Relaxed structures: WMoGe2Si2

Biaxial strain was applied to WMoGe2Si2 in the (010) plane. Positive strain is tensile. Indices refer to the conventional cell of the ordered crystal (Cm). The atoms and the rest of the lattice relaxed, so that the only stress is the imposed one.

WMoGe2Si2 (Cm), relaxed in PBE (VASP):
{"group": "Cm", "cell": {"a": 8.715, "b": 3.283, "c": 12.744, "beta": 107.16}, "sites": [["Ge", "2a", 0.0003, 0, 0.6665], ["Ge", "2a", 0.2507, 0, 0.9179], ["Ge", "2a", 0.2543, 0.5, 0.4181], ["Ge", "2a", 0.4967, 0.5, 0.3297], ["Mo", "2a", 0.003, 0.5, 0.5015], ["Mo", "2a", 0.2479, 0, 0.2445], ["Si", "2a", 0.0014, 0.5, 0.1615], ["Si", "2a", 0.2456, 0, 0.5857], ["Si", "2a", 0.25, 0.5, 0.0871], ["Si", "2a", 0.4954, 0, 0.8351], ["W", "2a", 0.0021, 0, 0.0016], ["W", "2a", 0.2527, 0.5, 0.7507]]}

WMoGe2Si2 (Cm), -1% biaxial strain in the (010) plane, relaxed in PBE (VASP):
{"group": "Cm", "cell": {"a": 8.628, "b": 3.301, "c": 12.617, "beta": 107.16}, "sites": [["Ge", "2a", 0.0002, 0, 0.6665], ["Ge", "2a", 0.2506, 0, 0.918], ["Ge", "2a", 0.2539, 0.5, 0.4181], ["Ge", "2a", 0.497, 0.5, 0.3298], ["Mo", "2a", 0.0026, 0.5, 0.5014], ["Mo", "2a", 0.2482, 0, 0.2448], ["Si", "2a", 0.0011, 0.5, 0.1618], ["Si", "2a", 0.2461, 0, 0.5855], ["Si", "2a", 0.2502, 0.5, 0.087], ["Si", "2a", 0.4959, 0, 0.8349], ["W", "2a", 0.0017, 0, 0.0016], ["W", "2a", 0.2525, 0.5, 0.7507]]}

WMoGe2Si2 (Cm), -2% biaxial strain in the (010) plane, relaxed in PBE (VASP):
{"group": "Cm", "cell": {"a": 8.541, "b": 3.32, "c": 12.489, "beta": 107.16}, "sites": [["Ge", "2a", 0.0002, 0, 0.6664], ["Ge", "2a", 0.2505, 0, 0.9181], ["Ge", "2a", 0.2536, 0.5, 0.418], ["Ge", "2a", 0.4972, 0.5, 0.3298], ["Mo", "2a", 0.0023, 0.5, 0.5013], ["Mo", "2a", 0.2485, 0, 0.2451], ["Si", "2a", 0.0009, 0.5, 0.1621], ["Si", "2a", 0.2465, 0, 0.5852], ["Si", "2a", 0.2503, 0.5, 0.0869], ["Si", "2a", 0.4963, 0, 0.8347], ["W", "2a", 0.0015, 0, 0.0016], ["W", "2a", 0.2522, 0.5, 0.7507]]}

WMoGe2Si2 (Cm), -3% biaxial strain in the (010) plane, relaxed in PBE (VASP):
{"group": "Cm", "cell": {"a": 8.454, "b": 3.34, "c": 12.362, "beta": 107.16}, "sites": [["Ge", "2a", 0.0001, 0, 0.6664], ["Ge", "2a", 0.2505, 0, 0.9181], ["Ge", "2a", 0.2534, 0.5, 0.418], ["Ge", "2a", 0.4974, 0.5, 0.3298], ["Mo", "2a", 0.002, 0.5, 0.5013], ["Mo", "2a", 0.2488, 0, 0.2453], ["Si", "2a", 0.0007, 0.5, 0.1623], ["Si", "2a", 0.2469, 0, 0.5851], ["Si", "2a", 0.2504, 0.5, 0.0869], ["Si", "2a", 0.4967, 0, 0.8346], ["W", "2a", 0.0012, 0, 0.0016], ["W", "2a", 0.252, 0.5, 0.7507]]}

WMoGe2Si2 (Cm), -3% biaxial strain in the (010) plane, other dimensions held, relaxed in PBE (VASP):
{"group": "Cm", "cell": {"a": 8.454, "b": 3.283, "c": 12.362, "beta": 107.16}, "sites": [["Ge", "2a", 0.2503, 0, 0.9181], ["Ge", "2a", 0.2532, 0.5, 0.418], ["Ge", "2a", 0.4975, 0.5, 0.3298], ["Ge", "2a", 0.4999, 0.5, 0.6664], ["Mo", "2a", 0.0021, 0.5, 0.5012], ["Mo", "2a", 0.2485, 0, 0.2453], ["Si", "2a", 0.0006, 0.5, 0.1625], ["Si", "2a", 0.2469, 0, 0.5849], ["Si", "2a", 0.2507, 0.5, 0.0868], ["Si", "2a", 0.4969, 0, 0.8346], ["W", "2a", 0.0015, 0, 0.0016], ["W", "2a", 0.252, 0.5, 0.7506]]}
